Relaxed structures: LiBiCl4

Sheets with different numbers of (100) layers were taken from layered LiBiCl4, stacked as in the bulk. Indices refer to the conventional cell of the ordered crystal (C2/m). On the hexagonal axes of the simpler crystal in which Li and Bi aren't told apart, (100) is of the type {0001}. Each sheet stands free in vacuum, and its atoms and in-plane lattice relaxed.

A sheet of LiBiCl4 (C2/m), 1 layer, relaxed in PBE+D3(BJ) (GPAW):
6
Lattice="6.6179 0 0 0 3.9069 0 0 0 16.0753" pbc="T T F"
Cl 2.154 0 6.469
Cl 5.602 1.953 6.654
Li 0 0 8.038
Bi 3.309 1.953 8.038
Cl 1.016 1.953 9.422
Cl 4.464 0 9.606

A sheet of LiBiCl4 (C2/m), 2 layers, relaxed in PBE+D3(BJ) (GPAW):
12
Lattice="6.6155 0 0 0 3.9106 0 0 0 21.9326" pbc="T T F"
Cl 2.144 0 6.427
Cl 5.599 1.955 6.615
Li 6.615 0 8.025
Bi 3.305 1.955 7.986
Cl 1.015 1.955 9.382
Cl 4.471 0 9.543
Cl 3.158 1.955 12.39
Cl 6.613 0 12.551
Bi 4.324 0 13.947
Li 1.014 1.955 13.907
Cl 2.029 0 15.317
Cl 5.485 1.955 15.506
